Relaxed structures: AcScTeO6

One point defect at a time was put into AcScTeO6: O vacancy; Sc interstitial; Li interstitial. The perfect cell has 27 atoms. Its lattice was held, and the atoms relaxed.

AcScTeO6 (P312), relaxed in r2SCAN:
{"group": "P312", "cell": {"a": 5.372, "c": 5.313}, "sites": [["Ac", "1d", "1/3", "2/3", 0.5], ["O", "6l", 0.3576, 0.053, 0.7934], ["Sc", "1a", 0, 0, 0], ["Te", "1e", "2/3", "1/3", 0]]}

AcScTeO6 (P312), relaxed in PBEsol:
{"group": "P312", "cell": {"a": 5.362, "c": 5.275}, "sites": [["Ac", "1d", "1/3", "2/3", 0.5], ["O", "6l", 0.3554, 0.0509, 0.791], ["Sc", "1a", 0, 0, 0], ["Te", "1e", "2/3", "1/3", 0]]}

A neutral O vacancy in AcScTeO6 (P312), 27-atom cell, relaxed in r2SCAN:
26
Lattice="5.3718 0 5.3131 -2.6859 4.6521 5.3131 -2.6859 -4.6521 5.3131" pbc="T T T"
O -0.598 -1.575 4.273
O -1.075 1.353 4.327
Te 2.635 1.454 5.173
Sc -2.655 -4.587 5.354
Sc -0.138 -0.007 5.616
O -1.515 -3.174 6.441
O 0.82 -1.661 6.396
O -2 2.971 6.44
O -1.917 0.197 6.49
O 3.708 0.294 6.473
O 0.986 1.336 6.573
Ac 0.128 3.051 7.896
Ac -2.909 -1.607 7.976
Ac 2.807 -1.519 7.979
O -0.784 -1.63 9.381
O 1.671 -3.225 9.486
O -3.568 0.313 9.515
O 1.795 0.266 9.509
O -1.064 1.488 9.491
O 2.105 3.018 9.502
Sc -0.036 -0.06 10.476
Te -2.627 1.586 10.615
Te 2.651 1.56 10.651
O 0.522 -1.731 11.609
O -1.761 0.229 11.667
O 1.046 1.423 11.67

A neutral O vacancy in AcScTeO6 (P312), 27-atom cell, relaxed in PBEsol:
26
Lattice="5.3616 0 5.2753 -2.6808 4.6433 5.2753 -2.6808 -4.6433 5.2753" pbc="T T T"
O -0.603 -1.562 4.233
O -1.067 1.334 4.283
Te 2.635 1.454 5.133
Sc -2.648 -4.575 5.315
Sc -0.155 -0.013 5.589
O -1.522 -3.168 6.411
O 0.829 -1.646 6.361
O 3.709 0.282 6.437
O -1.983 2.974 6.402
O -1.923 0.185 6.463
O 0.976 1.327 6.527
Ac 0.135 3.038 7.834
Ac -2.906 -1.61 7.927
Ac 2.805 -1.511 7.923
O -0.797 -1.614 9.301
O 1.687 -3.215 9.405
O -3.562 0.3 9.437
O 1.779 0.261 9.424
O -1.048 1.49 9.411
O 2.104 3.026 9.415
Sc -0.038 -0.062 10.396
Te -2.62 1.582 10.541
Te 2.642 1.56 10.574
O 0.525 -1.717 11.541
O -1.75 0.219 11.599
O 1.028 1.427 11.594

A neutral Sc interstitial in AcScTeO6 (P312), 27-atom cell, spin-polarized, relaxed in r2SCAN:
{"group": "R3", "cell": {"a": 9.304, "c": 15.939}, "sites": [["Ac", "9b", 0.017, 0.6424, 0.5105], ["O", "9b", 0.08, 0.1943, 0.7344], ["O", "9b", 0.0976, 0.2233, 0.4282], ["O", "9b", 0.102, 0.5583, 0.7328], ["O", "9b", 0.1705, 0.4831, 0.9122], ["O", "9b", 0.1891, 0.0952, 0.5945], ["O", "9b", 0.1942, 0.4724, 0.5954], ["Sc", "3a", 0, 0, 0.4848], ["Sc", "9b", 0.0017, 0.3257, 0.3439], ["Te", "3a", 0, 0, 0.0023], ["Te", "3a", 0, 0, 0.3058], ["Te", "3a", 0, 0, 0.6681]]}

A neutral Sc interstitial in AcScTeO6 (P312), 27-atom cell, spin-polarized, relaxed in PBEsol:
{"group": "R3", "cell": {"a": 9.287, "c": 15.826}, "sites": [["Ac", "9b", 0.016, 0.6425, 0.5103], ["O", "9b", 0.0803, 0.1956, 0.7354], ["O", "9b", 0.099, 0.222, 0.4265], ["O", "9b", 0.1061, 0.5571, 0.7349], ["O", "9b", 0.1713, 0.4794, 0.9124], ["O", "9b", 0.1902, 0.0956, 0.5934], ["O", "9b", 0.1936, 0.4687, 0.5946], ["Sc", "3a", 0, 0, 0.4852], ["Sc", "9b", 0.0008, 0.326, 0.3434], ["Te", "3a", 0, 0, 0.0026], ["Te", "3a", 0, 0, 0.3075], ["Te", "3a", 0, 0, 0.6684]]}

A neutral Li interstitial in AcScTeO6 (P312), 27-atom cell, relaxed in r2SCAN:
28
Lattice="5.3718 0 5.3131 -2.6859 4.6521 5.3131 -2.6859 -4.6521 5.3131" pbc="T T T"
O -0.669 -1.672 4.035
O 1.775 0.242 4.123
O -1.093 1.337 4.08
Sc -0.011 -0.006 5.218
O 3.597 0.242 6.313
O 1.096 1.416 6.313
O -1.592 -3.316 6.357
O 0.612 -1.615 6.356
O -1.783 0.257 6.402
O -2.017 2.98 6.402
Ac -2.686 -1.688 7.875
Ac 2.567 -1.482 7.875
Li -2.687 1.55 7.875
Ac 0.118 3.169 7.875
O -3.589 0.256 9.347
O -1.114 1.415 9.347
O 1.59 -3.235 9.437
O -0.678 -1.658 9.436
O 1.704 0.279 9.392
O 2.075 3.037 9.392
Te 0 -3.101 10.531
Sc 0 0.013 10.531
Te 2.686 1.551 10.5
Te -2.686 1.55 10.563
O 0.679 -1.658 11.626
O -1.704 0.278 11.67
O 1.114 1.416 11.715
Sc 0.011 -0.006 15.844

A neutral Li interstitial in AcScTeO6 (P312), 27-atom cell, relaxed in PBEsol:
28
Lattice="5.3616 0 5.2753 -2.6808 4.6433 5.2753 -2.6808 -4.6433 5.2753" pbc="T T T"
O -0.671 -1.661 3.999
O -1.079 1.329 4.028
O 1.765 0.23 4.083
Sc -0.01 -0.006 5.181
O -1.602 -3.314 6.334
O 0.612 -1.599 6.334
O 3.596 0.23 6.279
O 1.082 1.414 6.279
O -1.773 0.25 6.363
O -2.01 2.983 6.363
Ac -2.68 -1.672 7.819
Ac 2.573 -1.485 7.819
Li -2.681 1.548 7.819
Ac 0.107 3.157 7.819
O -3.588 0.249 9.274
O 1.69 0.269 9.303
O -1.103 1.411 9.274
O 2.069 3.045 9.303
O 1.599 -3.229 9.358
O -0.684 -1.643 9.359
Te 2.681 1.548 10.412
Te 0 -3.095 10.456
Sc 0 0.012 10.457
Te -2.681 1.548 10.5
O 0.684 -1.644 11.554
O -1.691 0.269 11.61
O 1.103 1.411 11.639
Sc 0.01 -0.006 15.731
